Relaxed structures: Y2CrMnO6

Films of Y2CrMnO6 with (010) faces were cut to different thicknesses. Each has the bulk's composition, and bare surfaces. The in-plane lattice was held at the bulk's, and all atoms relaxed.

Y2CrMnO6 (P21/c), spin-polarized, not the ground state, relaxed in HSE06:
{"group": "P2_1/c", "cell": {"a": 5.287, "b": 5.658, "c": 9.021, "beta": 125.28}, "sites": [["Cr", "2d", 0.5, 0, 0.5], ["Mn", "2a", 0, 0, 0], ["O", "4e", 0.1358, 0.5378, 0.7439], ["O", "4e", 0.2548, 0.1837, 0.5571], ["O", "4e", 0.3624, 0.6948, 0.5517], ["Y", "4e", 0.2689, 0.5733, 0.2508]]}

The (010) surface of Y2CrMnO6 (P21/c), 5.6 Å film, spin-polarized, not the ground state, relaxed in HSE06:
20
Lattice="5.2866 -0.0049 0 -0.0721 7.3666 0 0 0 18.0449" pbc="T T F"
O 4.352 0.149 6.704
O 4.264 3.516 6.746
Y 5.069 5.544 7.316
O 2.097 1.858 7.443
Cr 2.764 0.079 7.746
Mn 2.681 3.621 7.687
Y 5.199 1.816 7.875
O 3.015 5.502 7.88
O 0.971 6.987 8.546
O 0.983 4.048 8.631
O 3.663 0.363 9.413
O 3.65 3.301 9.499
O 0.408 1.821 10.164
Y 2.52 5.502 10.17
Cr 0.084 3.764 10.299
Mn 0.001 7.307 10.358
O 4.705 5.539 10.602
Y 2.462 1.863 10.729
O 1.673 3.835 11.341
O 1.584 7.202 11.299

The (010) surface of Y2CrMnO6 (P21/c), 5.6 Å film, spin-polarized, not the ground state, relaxed in PBEsol:
20
Lattice="5.2543 0.0002 0 -0.0646 7.3202 0 0 0 18.0449" pbc="T T F"
O 4.325 0.162 6.711
O 4.242 3.499 6.727
Y 5.064 5.508 7.301
O 2.075 1.832 7.417
Cr 2.755 0.098 7.739
Mn 2.668 3.593 7.677
Y 5.153 1.831 7.91
O 3.013 5.479 7.887
O 0.97 4.018 8.634
O 0.971 6.923 8.601
O 3.629 0.358 9.411
O 3.631 3.263 9.444
Y 2.493 5.491 10.135
O 0.418 1.818 10.158
Cr 0.095 3.758 10.306
Mn 0.009 7.253 10.368
O 4.67 5.492 10.627
Y 2.469 1.848 10.744
O 1.666 3.822 11.334
O 1.582 7.159 11.318

The (010) surface of Y2CrMnO6 (P21/c), 5.6 Å film, spin-polarized, not the ground state, relaxed in r2SCAN:
20
Lattice="5.2941 -0.0032 0 -0.0699 7.3694 0 0 0 18.0449" pbc="T T F"
O 4.362 0.157 6.7
O 4.269 3.517 6.73
Y 5.091 5.545 7.299
O 2.095 1.854 7.435
Cr 2.77 0.084 7.739
Mn 2.683 3.621 7.675
Y 5.196 1.828 7.89
O 3.027 5.508 7.874
O 0.982 4.051 8.636
O 0.975 6.978 8.576
O 3.664 0.365 9.409
O 3.657 3.292 9.469
O 0.415 1.825 10.171
Y 2.514 5.514 10.155
Cr 0.088 3.77 10.306
Mn 0.001 7.308 10.37
O 4.707 5.537 10.61
Y 2.479 1.862 10.746
O 1.68 3.843 11.345
O 1.587 7.203 11.315

The (010) surface of Y2CrMnO6 (P21/c), 8.5 Å film, spin-polarized, not the ground state, relaxed in HSE06:
30
Lattice="5.2866 -0.0049 0 -0.0721 7.3666 0 0 0 20.8685" pbc="T T F"
O 4.323 0.164 6.761
O 4.218 3.528 6.764
O 1.982 1.865 7.322
Y 5 5.538 7.418
Mn 2.586 3.609 7.627
Cr 2.667 0.125 7.68
O 2.873 5.521 7.755
Y 5.138 1.861 7.941
O 0.953 4.035 8.684
O 0.892 6.977 8.757
O 3.525 0.402 9.316
O 3.625 3.314 9.43
Y 2.463 5.505 10.015
O 0.542 1.808 10.268
Mn 0 0 10.434
Cr -0.036 3.683 10.434
O 4.673 5.554 10.601
Y 2.752 1.856 10.854
O 1.589 4.048 11.438
O 1.689 6.959 11.552
O 4.323 0.385 12.112
O 4.262 3.327 12.184
Y 0.077 5.501 12.928
O 2.341 1.841 13.113
Mn 2.628 3.752 13.241
Cr 2.548 7.237 13.189
Y 0.214 1.823 13.451
O 3.232 5.497 13.547
O 0.996 3.834 14.105
O 0.892 7.198 14.108

The (010) surface of Y2CrMnO6 (P21/c), 8.5 Å film, spin-polarized, not the ground state, relaxed in PBEsol:
30
Lattice="5.2543 0.0002 0 -0.0646 7.3202 0 0 0 20.8685" pbc="T T F"
O 4.291 0.184 6.765
O 4.224 3.51 6.76
O 1.985 1.851 7.321
Y 5.011 5.511 7.398
Mn 2.591 3.589 7.625
Cr 2.668 0.142 7.685
O 2.886 5.498 7.761
Y 5.12 1.866 7.968
O 0.954 4.026 8.706
O 0.904 6.935 8.774
O 3.55 0.372 9.343
O 3.603 3.287 9.412
Y 2.448 5.474 9.993
O 0.553 1.809 10.255
Mn 0 0 10.434
Cr -0.032 3.66 10.434
O 4.636 5.511 10.614
Y 2.742 1.847 10.875
O 1.587 4.034 11.456
O 1.64 6.949 11.525
O 4.286 0.385 12.094
O 4.236 3.295 12.163
Y 0.07 5.454 12.9
O 2.303 1.822 13.108
Mn 2.598 3.731 13.244
Cr 2.521 7.179 13.183
Y 0.178 1.81 13.471
O 3.205 5.47 13.548
O 0.966 3.81 14.109
O 0.898 7.137 14.103

The (010) surface of Y2CrMnO6 (P21/c), 8.5 Å film, spin-polarized, not the ground state, relaxed in r2SCAN:
30
Lattice="5.2941 -0.0032 0 -0.0699 7.3694 0 0 0 20.8685" pbc="T T F"
O 4.332 0.174 6.748
O 4.236 3.528 6.748
O 1.995 1.865 7.316
Y 5.03 5.542 7.39
Mn 2.598 3.613 7.615
Cr 2.679 0.13 7.672
O 2.893 5.527 7.748
Y 5.151 1.867 7.943
O 0.959 4.043 8.689
O 0.902 6.98 8.759
O 3.552 0.39 9.32
O 3.629 3.313 9.416
Y 2.467 5.508 10.005
O 0.548 1.814 10.263
Mn 0 0 10.434
Cr -0.035 3.685 10.434
O 4.676 5.553 10.606
Y 2.757 1.858 10.864
O 1.595 4.053 11.453
O 1.673 6.976 11.548
O 4.323 0.387 12.11
O 4.266 3.323 12.18
Y 0.073 5.499 12.925
O 2.331 1.839 13.12
Cr 2.545 7.236 13.197
Mn 2.626 3.753 13.254
Y 0.194 1.824 13.478
O 3.23 5.501 13.552
O 0.988 3.838 14.12
O 0.892 7.193 14.121

The (010) surface of Y2CrMnO6 (P21/c), 11.3 Å film, spin-polarized, not the ground state, relaxed in HSE06:
40
Lattice="5.2866 -0.0049 0 -0.0721 7.3666 0 0 0 23.6922" pbc="T T F"
O 4.365 0.158 6.77
O 4.267 3.532 6.769
O 2.039 1.864 7.321
Y 5.049 5.533 7.425
Mn 2.639 3.609 7.648
Cr 2.714 0.119 7.697
O 2.933 5.517 7.789
Y 5.192 1.86 7.913
O 1.013 4.038 8.698
O 0.944 6.969 8.733
O 3.545 0.382 9.358
O 3.663 3.29 9.447
Y 2.485 5.52 10.043
O 0.586 1.791 10.188
Mn 0.038 0.014 10.409
Cr 0.005 3.639 10.436
O 4.714 5.553 10.567
Y 2.741 1.845 10.885
O 1.629 4.064 11.544
O 1.656 6.951 11.589
O 4.309 0.379 12.148
O 4.335 3.266 12.104
Y 0.062 5.531 12.807
O 2.107 1.872 13.125
Mn 2.645 3.695 13.283
Cr 2.612 7.32 13.256
O 3.193 5.472 13.504
Y 5.164 1.834 13.649
O 0.983 6.975 14.245
O 0.865 4.068 14.335
O 3.692 0.353 14.994
O 3.623 3.284 14.96
Y 2.512 5.546 15.78
O 0.326 1.836 15.903
Cr 0.035 3.805 15.995
Mn -0.04 7.295 16.044
Y 2.442 1.852 16.267
O 4.646 5.545 16.371
O 1.686 3.844 16.923
O 1.588 7.218 16.924

The (010) surface of Y2CrMnO6 (P21/c), 11.3 Å film, spin-polarized, not the ground state, relaxed in PBEsol:
40
Lattice="5.2543 0.0002 0 -0.0646 7.3202 0 0 0 23.6922" pbc="T T F"
O 4.317 0.173 6.776
O 4.257 3.513 6.769
O 2.023 1.853 7.322
Y 5.045 5.505 7.415
Mn 2.629 3.59 7.648
Cr 2.694 0.136 7.699
O 2.93 5.493 7.797
Y 5.155 1.863 7.945
O 1.005 4.026 8.719
O 0.941 6.931 8.765
O 3.556 0.36 9.372
O 3.642 3.262 9.435
Y 2.466 5.48 10.025
O 0.594 1.795 10.196
Mn 0.028 0.012 10.418
Cr 0.01 3.612 10.447
O 4.675 5.501 10.578
Y 2.728 1.829 10.901
O 1.631 4.037 11.556
O 1.638 6.914 11.582
O 4.291 0.377 12.136
O 4.297 3.254 12.11
Y 0.069 5.489 12.791
O 2.08 1.841 13.114
Cr 2.605 7.272 13.245
Mn 2.623 3.672 13.274
O 3.189 5.455 13.496
Y 5.126 1.82 13.668
O 0.896 4.02 14.32
O 0.982 6.922 14.258
O 3.6 3.271 14.928
O 3.664 0.366 14.973
Y 2.495 5.523 15.747
O 0.335 1.833 15.895
Cr 0.035 3.796 15.993
Mn -0.031 7.25 16.045
Y 2.45 1.845 16.277
O 4.617 5.513 16.37
O 1.657 3.833 16.917
O 1.597 7.173 16.924

The (010) surface of Y2CrMnO6 (P21/c), 11.3 Å film, spin-polarized, not the ground state, relaxed in r2SCAN:
40
Lattice="5.2941 -0.0032 0 -0.0699 7.3694 0 0 0 23.6922" pbc="T T F"
O 4.277 3.531 6.748
O 4.366 0.166 6.75
O 2.041 1.865 7.31
Y 5.071 5.537 7.396
Mn 2.643 3.613 7.63
Cr 2.718 0.125 7.681
O 2.946 5.524 7.777
Y 5.195 1.866 7.912
O 1.013 4.045 8.695
O 0.945 6.974 8.733
O 3.563 0.377 9.349
O 3.666 3.289 9.428
Y 2.487 5.519 10.029
O 0.591 1.798 10.186
Mn 0.034 0.012 10.407
Cr 0.005 3.638 10.435
O 4.716 5.547 10.566
Y 2.745 1.844 10.887
O 1.636 4.064 11.548
O 1.655 6.958 11.586
O 4.318 0.377 12.144
O 4.337 3.272 12.106
Y 0.063 5.53 12.805
O 2.104 1.864 13.126
Mn 2.646 3.696 13.285
Cr 2.617 7.321 13.257
O 3.203 5.482 13.506
Y 5.169 1.833 13.663
O 0.881 4.063 14.343
O 0.984 6.975 14.264
O 3.695 0.359 14.998
O 3.627 3.288 14.96
Y 2.513 5.552 15.781
O 0.334 1.841 15.915
Cr 0.036 3.811 16.011
Mn -0.039 7.3 16.062
Y 2.459 1.854 16.296
O 4.654 5.548 16.382
O 1.684 3.852 16.942
O 1.595 7.218 16.944
